Relaxed structures: Fe3N2

Films of Fe3N2 with (001) faces were cut to different thicknesses. Each has the bulk's composition, and bare surfaces. The in-plane lattice was held at the bulk's, and all atoms relaxed.

The (001) surface of Fe3N2 (Pnma), 5.5 Å film, spin-polarized, relaxed in r2SCAN:
10
Lattice="5.7996 0 0 0 2.7773 0 0 0 17.2353" pbc="T T F"
N 4.147 0.694 6.515
Fe 2.112 0.694 6.65
Fe 5.345 2.083 6.836
N 2.363 2.083 8.268
Fe 3.853 0.694 8.501
Fe 0.953 0.694 8.735
N 5.263 2.083 8.967
Fe 2.446 2.083 10.399
Fe 5.012 0.694 10.585
N 1.247 0.694 10.721

The (001) surface of Fe3N2 (Pnma), 5.5 Å film, spin-polarized, relaxed in PBEsol:
10
Lattice="5.6892 0 0 0 2.6269 0 0 0 17.2353" pbc="T T F"
N 4.069 0.657 6.56
Fe 2.098 0.657 6.662
Fe 5.347 1.97 6.834
N 2.205 1.97 8.07
Fe 3.761 0.657 8.461
Fe 0.916 0.657 8.774
N 5.05 1.97 9.166
Fe 2.503 1.97 10.402
Fe 4.943 0.657 10.574
N 1.224 0.657 10.675

The (001) surface of Fe3N2 (Pnma), 11.0 Å film, spin-polarized, relaxed in r2SCAN:
20
Lattice="5.7996 0 0 0 2.7773 0 0 0 22.7331" pbc="T T F"
N 4.22 0.694 6.461
Fe 2.174 0.694 6.591
Fe 5.44 2.083 6.71
N 2.506 2.083 8.22
Fe 3.935 0.694 8.405
Fe 0.903 0.694 8.633
N 5.197 2.083 9.062
Fe 2.69 2.083 10.303
Fe 4.965 0.694 10.611
N 1.227 0.694 10.832
N 4.573 2.083 11.902
Fe 0.834 2.083 12.122
Fe 3.11 0.694 12.43
N 0.603 0.694 13.671
Fe 4.897 2.083 14.1
Fe 1.865 2.083 14.328
N 3.293 0.694 14.513
Fe 0.359 0.694 16.023
Fe 3.626 2.083 16.142
N 1.58 2.083 16.272

The (001) surface of Fe3N2 (Pnma), 11.0 Å film, spin-polarized, relaxed in PBEsol:
20
Lattice="5.6892 0 0 0 2.6269 0 0 0 22.7331" pbc="T T F"
N 4.136 0.657 6.495
Fe 2.168 0.657 6.728
Fe 5.417 1.97 6.736
N 2.275 1.97 8.126
Fe 3.943 0.657 8.398
Fe 0.842 0.657 8.75
N 5.112 1.97 9.142
Fe 2.537 1.97 10.214
N 1.204 0.657 10.698
Fe 4.818 0.657 10.669
N 4.486 1.97 12.036
Fe 0.871 1.97 12.064
Fe 3.152 0.657 12.519
N 0.577 0.657 13.592
Fe 4.847 1.97 13.984
Fe 1.746 1.97 14.335
N 3.415 0.657 14.607
Fe 0.272 0.657 15.997
Fe 3.521 1.97 16.005
N 1.553 1.97 16.238

The (001) surface of Fe3N2 (Pnma), 16.5 Å film, spin-polarized, relaxed in r2SCAN:
30
Lattice="5.7996 0 0 0 2.7773 0 0 0 28.231" pbc="T T F"
N 4.206 0.694 6.407
Fe 2.154 0.694 6.536
Fe 5.425 2.083 6.66
N 2.506 2.083 8.187
Fe 3.927 0.694 8.348
Fe 0.915 0.694 8.595
N 5.203 2.083 8.989
Fe 2.68 2.083 10.268
Fe 4.948 0.694 10.531
N 1.216 0.694 10.809
N 4.525 2.083 11.795
Fe 0.784 2.083 12.097
Fe 3.073 0.694 12.396
N 0.487 0.694 13.61
Fe 4.769 2.083 13.926
Fe 1.869 2.083 14.305
N 3.387 0.694 14.62
Fe 0.173 0.694 15.835
Fe 3.684 2.083 16.134
N 1.625 2.083 16.436
N 4.116 0.694 17.422
Fe 2.048 0.694 17.7
Fe 5.579 2.083 17.963
N 2.303 2.083 19.242
Fe 3.815 0.694 19.636
Fe 1.027 0.694 19.883
N 5.405 2.083 20.044
Fe 2.525 2.083 21.571
Fe 5.054 0.694 21.695
N 1.307 0.694 21.823

The (001) surface of Fe3N2 (Pnma), 16.5 Å film, spin-polarized, relaxed in PBEsol:
30
Lattice="5.6892 0 0 0 2.6269 0 0 0 28.231" pbc="T T F"
N 4.118 0.657 6.495
Fe 2.151 0.657 6.732
Fe 5.398 1.97 6.737
N 2.257 1.97 8.135
Fe 3.929 0.657 8.397
Fe 0.823 0.657 8.753
N 5.097 1.97 9.142
Fe 2.496 1.97 10.194
N 1.178 0.657 10.724
Fe 4.816 0.657 10.662
N 4.446 1.97 12.021
Fe 0.834 1.97 12.107
Fe 3.09 0.657 12.411
N 0.533 0.657 13.667
Fe 4.761 1.97 13.928
Fe 1.916 1.97 14.303
N 3.378 0.657 14.564
Fe 0.246 0.657 15.82
Fe 3.678 1.97 16.124
N 1.602 1.97 16.21
N 4.022 0.657 17.507
Fe 1.972 0.657 17.569
Fe 5.341 1.97 18.037
N 2.252 1.97 19.089
Fe 3.667 0.657 19.478
Fe 1.084 0.657 19.834
N 5.101 1.97 20.096
Fe 4.996 0.657 21.499
Fe 2.554 1.97 21.494
N 1.273 0.657 21.736

The (001) surface of Fe3N2 (Pnma), 22.0 Å film, spin-polarized, relaxed in r2SCAN:
40
Lattice="5.7996 0 0 0 2.7773 0 0 0 33.7288" pbc="T T F"
N 4.214 0.694 6.357
Fe 2.162 0.694 6.485
Fe 5.432 2.083 6.61
N 2.509 2.083 8.132
Fe 3.934 0.694 8.299
Fe 0.924 0.694 8.545
N 5.21 2.083 8.94
Fe 2.686 2.083 10.22
Fe 4.958 0.694 10.481
N 1.225 0.694 10.76
N 4.53 2.083 11.746
Fe 0.79 2.083 12.052
Fe 3.072 0.694 12.342
N 0.49 0.694 13.56
Fe 4.767 2.083 13.868
Fe 1.854 2.083 14.271
N 3.377 0.694 14.558
Fe 0.181 0.694 15.801
Fe 3.701 2.083 16.053
N 1.633 2.083 16.413
N 4.167 0.694 17.316
Fe 2.098 0.694 17.676
Fe 5.618 2.083 17.928
N 2.423 2.083 19.171
Fe 3.946 0.694 19.458
Fe 1.032 0.694 19.861
N 5.31 2.083 20.168
Fe 2.728 2.083 21.387
Fe 5.01 0.694 21.677
N 1.269 0.694 21.983
N 4.575 2.083 22.968
Fe 0.842 2.083 23.247
Fe 3.113 0.694 23.509
N 0.59 0.694 24.788
Fe 4.875 2.083 25.184
Fe 1.866 2.083 25.429
N 3.291 0.694 25.597
Fe 0.368 0.694 27.119
Fe 3.637 2.083 27.244
N 1.586 2.083 27.372

The (001) surface of Fe3N2 (Pnma), 22.0 Å film, spin-polarized, relaxed in PBEsol:
40
Lattice="5.6892 0 0 0 2.6269 0 0 0 33.7288" pbc="T T F"
N 4.142 0.657 6.5
Fe 2.174 0.657 6.734
Fe 5.423 1.97 6.74
N 2.282 1.97 8.14
Fe 3.954 0.657 8.4
Fe 0.849 0.657 8.755
N 5.123 1.97 9.142
Fe 2.523 1.97 10.197
N 1.203 0.657 10.726
Fe 4.841 0.657 10.665
N 4.476 1.97 12.021
Fe 0.863 1.97 12.108
Fe 3.116 0.657 12.416
N 0.558 0.657 13.675
Fe 4.788 1.97 13.925
Fe 1.943 1.97 14.309
N 3.402 0.657 14.56
Fe 0.294 0.657 15.794
Fe 3.693 1.97 16.111
N 1.638 1.97 16.231
N 4.051 0.657 17.498
Fe 1.996 0.657 17.618
Fe 5.395 1.97 17.934
N 2.287 1.97 19.169
Fe 3.746 0.657 19.42
Fe 0.901 0.657 19.803
N 5.131 1.97 20.053
Fe 2.574 1.97 21.313
Fe 4.826 0.657 21.62
N 1.214 0.657 21.707
N 4.486 1.97 23.003
Fe 0.848 1.97 23.064
Fe 3.166 0.657 23.532
N 0.566 0.657 24.586
Fe 4.84 1.97 24.973
Fe 1.735 1.97 25.329
N 3.407 0.657 25.589
Fe 0.266 0.657 26.988
Fe 3.515 1.97 26.994
N 1.547 1.97 27.229
